Relaxed structures: LiLa2AuO2Te2

Biaxial strain was applied to LiLa2AuO2Te2 in the (001) plane. Positive strain is tensile. The atoms and the rest of the lattice relaxed, so that the only stress is the imposed one.

LiLa2AuO2Te2 (P-4m2), relaxed in MS-B86bl (VASP):
{"group": "P-4m2", "cell": {"a": 4.243, "c": 9.642}, "sites": [["Au", "1b", 0.5, 0.5, 0], ["La", "2g", 0, 0.5, 0.3806], ["Li", "1a", 0, 0, 0], ["O", "1c", 0.5, 0.5, 0.5], ["O", "1d", 0, 0, 0.5], ["Te", "2g", 0, 0.5, 0.8133]]}

LiLa2AuO2Te2 (P-4m2), relaxed in HISS (our DFT code):
{"group": "P-4m2", "cell": {"a": 4.225, "c": 9.706}, "sites": [["Au", "1b", 0.5, 0.5, 0], ["La", "2g", 0, 0.5, 0.3817], ["Li", "1a", 0, 0, 0], ["O", "1c", 0.5, 0.5, 0.5], ["O", "1d", 0, 0, 0.5], ["Te", "2g", 0, 0.5, 0.8118]]}

LiLa2AuO2Te2 (P-4m2), -0.75% biaxial strain in the (001) plane, relaxed in r2SCAN (our DFT code):
{"group": "P-4m2", "cell": {"a": 4.208, "c": 9.774}, "sites": [["Au", "1b", 0.5, 0.5, 0], ["La", "2g", 0, 0.5, 0.3802], ["Li", "1a", 0, 0, 0], ["O", "1c", 0.5, 0.5, 0.5], ["O", "1d", 0, 0, 0.5], ["Te", "2g", 0, 0.5, 0.8111]]}

LiLa2AuO2Te2 (P-4m2), -0.75% biaxial strain in the (001) plane, relaxed in PBEsol (our DFT code):
{"group": "P-4m2", "cell": {"a": 4.164, "c": 9.583}, "sites": [["Au", "1b", 0.5, 0.5, 0], ["La", "2g", 0, 0.5, 0.3783], ["Li", "1a", 0, 0, 0], ["O", "1c", 0.5, 0.5, 0.5], ["O", "1d", 0, 0, 0.5], ["Te", "2g", 0, 0.5, 0.809]]}

LiLa2AuO2Te2 (P-4m2), -0.75% biaxial strain in the (001) plane, relaxed in r2SCAN+D3(BJ) (our DFT code):
{"group": "P-4m2", "cell": {"a": 4.189, "c": 9.668}, "sites": [["Au", "1b", 0.5, 0.5, 0], ["La", "2g", 0, 0.5, 0.3787], ["Li", "1a", 0, 0, 0], ["O", "1c", 0.5, 0.5, 0.5], ["O", "1d", 0, 0, 0.5], ["Te", "2g", 0, 0.5, 0.8105]]}

LiLa2AuO2Te2 (P-4m2), -0.75% biaxial strain in the (001) plane, relaxed in MS-B86bl (VASP):
{"group": "P-4m2", "cell": {"a": 4.211, "c": 9.715}, "sites": [["Au", "1b", 0.5, 0.5, 0], ["La", "2g", 0, 0.5, 0.38], ["Li", "1a", 0, 0, 0], ["O", "1c", 0.5, 0.5, 0.5], ["O", "1d", 0, 0, 0.5], ["Te", "2g", 0, 0.5, 0.8133]]}

LiLa2AuO2Te2 (P-4m2), -0.75% biaxial strain in the (001) plane, relaxed in HISS (our DFT code):
{"group": "P-4m2", "cell": {"a": 4.194, "c": 9.786}, "sites": [["Au", "1b", 0.5, 0.5, 0], ["La", "2g", 0, 0.5, 0.3811], ["Li", "1a", 0, 0, 0], ["O", "1c", 0.5, 0.5, 0.5], ["O", "1d", 0, 0, 0.5], ["Te", "2g", 0, 0.5, 0.8119]]}

LiLa2AuO2Te2 (P-4m2), -0.75% biaxial strain in the (001) plane, relaxed in HSE06 (VASP):
{"group": "P-4m2", "cell": {"a": 4.19, "c": 9.779}, "sites": [["Au", "1b", 0.5, 0.5, 0], ["La", "2g", 0, 0.5, 0.3809], ["Li", "1a", 0, 0, 0], ["O", "1c", 0.5, 0.5, 0.5], ["O", "1d", 0, 0, 0.5], ["Te", "2g", 0, 0.5, 0.8111]]}

LiLa2AuO2Te2 (P-4m2), +0.75% biaxial strain in the (001) plane, relaxed in r2SCAN (our DFT code):
{"group": "P-4m2", "cell": {"a": 4.271, "c": 9.606}, "sites": [["Au", "1b", 0.5, 0.5, 0], ["La", "2g", 0, 0.5, 0.3813], ["Li", "1a", 0, 0, 0], ["O", "1c", 0.5, 0.5, 0.5], ["O", "1d", 0, 0, 0.5], ["Te", "2g", 0, 0.5, 0.811]]}

LiLa2AuO2Te2 (P-4m2), +0.75% biaxial strain in the (001) plane, relaxed in PBEsol (our DFT code):
{"group": "P-4m2", "cell": {"a": 4.227, "c": 9.406}, "sites": [["Au", "1b", 0.5, 0.5, 0], ["La", "2g", 0, 0.5, 0.3793], ["Li", "1a", 0, 0, 0], ["O", "1c", 0.5, 0.5, 0.5], ["O", "1d", 0, 0, 0.5], ["Te", "2g", 0, 0.5, 0.8088]]}

LiLa2AuO2Te2 (P-4m2), +0.75% biaxial strain in the (001) plane, relaxed in r2SCAN+D3(BJ) (our DFT code):
{"group": "P-4m2", "cell": {"a": 4.252, "c": 9.497}, "sites": [["Au", "1b", 0.5, 0.5, 0], ["La", "2g", 0, 0.5, 0.3798], ["Li", "1a", 0, 0, 0], ["O", "1c", 0.5, 0.5, 0.5], ["O", "1d", 0, 0, 0.5], ["Te", "2g", 0, 0.5, 0.8104]]}

LiLa2AuO2Te2 (P-4m2), +0.75% biaxial strain in the (001) plane, relaxed in MS-B86bl (VASP):
{"group": "P-4m2", "cell": {"a": 4.275, "c": 9.574}, "sites": [["Au", "1b", 0.5, 0.5, 0], ["La", "2g", 0, 0.5, 0.3813], ["Li", "1a", 0, 0, 0], ["O", "1c", 0.5, 0.5, 0.5], ["O", "1d", 0, 0, 0.5], ["Te", "2g", 0, 0.5, 0.8135]]}

LiLa2AuO2Te2 (P-4m2), +0.75% biaxial strain in the (001) plane, relaxed in HISS (our DFT code):
{"group": "P-4m2", "cell": {"a": 4.257, "c": 9.626}, "sites": [["Au", "1b", 0.5, 0.5, 0], ["La", "2g", 0, 0.5, 0.3824], ["Li", "1a", 0, 0, 0], ["O", "1c", 0.5, 0.5, 0.5], ["O", "1d", 0, 0, 0.5], ["Te", "2g", 0, 0.5, 0.8118]]}

LiLa2AuO2Te2 (P-4m2), +0.75% biaxial strain in the (001) plane, relaxed in HSE06 (VASP):
{"group": "P-4m2", "cell": {"a": 4.254, "c": 9.619}, "sites": [["Au", "1b", 0.5, 0.5, 0], ["La", "2g", 0, 0.5, 0.3821], ["Li", "1a", 0, 0, 0], ["O", "1c", 0.5, 0.5, 0.5], ["O", "1d", 0, 0, 0.5], ["Te", "2g", 0, 0.5, 0.8111]]}

LiLa2AuO2Te2 (P-4m2), +1.5% biaxial strain in the (001) plane, relaxed in r2SCAN (our DFT code):
{"group": "P-4m2", "cell": {"a": 4.303, "c": 9.522}, "sites": [["Au", "1b", 0.5, 0.5, 0], ["La", "2g", 0, 0.5, 0.3819], ["Li", "1a", 0, 0, 0], ["O", "1c", 0.5, 0.5, 0.5], ["O", "1d", 0, 0, 0.5], ["Te", "2g", 0, 0.5, 0.8109]]}

LiLa2AuO2Te2 (P-4m2), +1.5% biaxial strain in the (001) plane, relaxed in PBEsol (our DFT code):
{"group": "P-4m2", "cell": {"a": 4.259, "c": 9.317}, "sites": [["Au", "1b", 0.5, 0.5, 0], ["La", "2g", 0, 0.5, 0.3799], ["Li", "1a", 0, 0, 0], ["O", "1c", 0.5, 0.5, 0.5], ["O", "1d", 0, 0, 0.5], ["Te", "2g", 0, 0.5, 0.8087]]}

LiLa2AuO2Te2 (P-4m2), +1.5% biaxial strain in the (001) plane, relaxed in r2SCAN+D3(BJ) (our DFT code):
{"group": "P-4m2", "cell": {"a": 4.284, "c": 9.411}, "sites": [["Au", "1b", 0.5, 0.5, 0], ["La", "2g", 0, 0.5, 0.3804], ["Li", "1a", 0, 0, 0], ["O", "1c", 0.5, 0.5, 0.5], ["O", "1d", 0, 0, 0.5], ["Te", "2g", 0, 0.5, 0.8103]]}

LiLa2AuO2Te2 (P-4m2), +1.5% biaxial strain in the (001) plane, relaxed in MS-B86bl (VASP):
{"group": "P-4m2", "cell": {"a": 4.306, "c": 9.489}, "sites": [["Au", "1b", 0.5, 0.5, 0], ["La", "2g", 0, 0.5, 0.3816], ["Li", "1a", 0, 0, 0], ["O", "1c", 0.5, 0.5, 0.5], ["O", "1d", 0, 0, 0.5], ["Te", "2g", 0, 0.5, 0.8136]]}

LiLa2AuO2Te2 (P-4m2), +1.5% biaxial strain in the (001) plane, relaxed in HISS (our DFT code):
{"group": "P-4m2", "cell": {"a": 4.289, "c": 9.546}, "sites": [["Au", "1b", 0.5, 0.5, 0], ["La", "2g", 0, 0.5, 0.3831], ["Li", "1a", 0, 0, 0], ["O", "1c", 0.5, 0.5, 0.5], ["O", "1d", 0, 0, 0.5], ["Te", "2g", 0, 0.5, 0.8118]]}

LiLa2AuO2Te2 (P-4m2), +1.5% biaxial strain in the (001) plane, relaxed in HSE06 (VASP):
{"group": "P-4m2", "cell": {"a": 4.285, "c": 9.537}, "sites": [["Au", "1b", 0.5, 0.5, 0], ["La", "2g", 0, 0.5, 0.3828], ["Li", "1a", 0, 0, 0], ["O", "1c", 0.5, 0.5, 0.5], ["O", "1d", 0, 0, 0.5], ["Te", "2g", 0, 0.5, 0.8111]]}

LiLa2AuO2Te2 (P-4m2), +1.5% biaxial strain in the (001) plane, other dimensions held, relaxed in r2SCAN (our DFT code):
{"group": "P-4m2", "cell": {"a": 4.303, "c": 9.69}, "sites": [["Au", "1b", 0.5, 0.5, 0], ["La", "2g", 0, 0.5, 0.3831], ["Li", "1a", 0, 0, 0], ["O", "1c", 0.5, 0.5, 0.5], ["O", "1d", 0, 0, 0.5], ["Te", "2g", 0, 0.5, 0.8116]]}

LiLa2AuO2Te2 (P-4m2), +1.5% biaxial strain in the (001) plane, other dimensions held, relaxed in PBEsol (our DFT code):
{"group": "P-4m2", "cell": {"a": 4.259, "c": 9.494}, "sites": [["Au", "1b", 0.5, 0.5, 0], ["La", "2g", 0, 0.5, 0.3813], ["Li", "1a", 0, 0, 0], ["O", "1c", 0.5, 0.5, 0.5], ["O", "1d", 0, 0, 0.5], ["Te", "2g", 0, 0.5, 0.8096]]}

LiLa2AuO2Te2 (P-4m2), +1.5% biaxial strain in the (001) plane, other dimensions held, relaxed in r2SCAN+D3(BJ) (our DFT code):
{"group": "P-4m2", "cell": {"a": 4.284, "c": 9.583}, "sites": [["Au", "1b", 0.5, 0.5, 0], ["La", "2g", 0, 0.5, 0.3816], ["Li", "1a", 0, 0, 0], ["O", "1c", 0.5, 0.5, 0.5], ["O", "1d", 0, 0, 0.5], ["Te", "2g", 0, 0.5, 0.811]]}

LiLa2AuO2Te2 (P-4m2), +1.5% biaxial strain in the (001) plane, other dimensions held, relaxed in MS-B86bl (VASP):
{"group": "P-4m2", "cell": {"a": 4.306, "c": 9.646}, "sites": [["Au", "1b", 0.5, 0.5, 0], ["La", "2g", 0, 0.5, 0.383], ["Li", "1a", 0, 0, 0], ["O", "1c", 0.5, 0.5, 0.5], ["O", "1d", 0, 0, 0.5], ["Te", "2g", 0, 0.5, 0.8143]]}

LiLa2AuO2Te2 (P-4m2), +1.5% biaxial strain in the (001) plane, other dimensions held, relaxed in HISS (our DFT code):
{"group": "P-4m2", "cell": {"a": 4.289, "c": 9.705}, "sites": [["Au", "1b", 0.5, 0.5, 0], ["La", "2g", 0, 0.5, 0.3841], ["Li", "1a", 0, 0, 0], ["O", "1c", 0.5, 0.5, 0.5], ["O", "1d", 0, 0, 0.5], ["Te", "2g", 0, 0.5, 0.8125]]}

LiLa2AuO2Te2 (P-4m2), +1.5% biaxial strain in the (001) plane, other dimensions held, relaxed in HSE06 (VASP):
{"group": "P-4m2", "cell": {"a": 4.285, "c": 9.7}, "sites": [["Au", "1b", 0.5, 0.5, 0], ["La", "2g", 0, 0.5, 0.3839], ["Li", "1a", 0, 0, 0], ["O", "1c", 0.5, 0.5, 0.5], ["O", "1d", 0, 0, 0.5], ["Te", "2g", 0, 0.5, 0.8118]]}
